Relaxed structures: MnHgTe2

In MnHgTe2, every Hg atom was replaced by Zn or Cd. Each began in the structure of MnHgTe2, and the atoms and the lattice relaxed within its symmetry.

MnCdTe2 (R3m), spin-polarized, not the ground state, relaxed in PBEsol (VASP):
{"group": "R3m", "cell": {"a": 4.522, "c": 21.863}, "sites": [["Cd", "3a", 0, 0, 0.9989], ["Mn", "3a", 0, 0, 0.5017], ["Te", "3a", 0, 0, 0.379], ["Te", "3a", 0, 0, 0.8704]]}

MnCdTe2 (R3m), held on the lattice of MnHgTe2, spin-polarized, relaxed in PBEsol (VASP):
{"group": "R3m", "cell": {"a": 4.529, "c": 21.759}, "sites": [["Cd", "3a", 0, 0, 0.0009], ["Mn", "3a", 0, 0, 0.498], ["Te", "3a", 0, 0, 0.1299], ["Te", "3a", 0, 0, 0.6212]]}
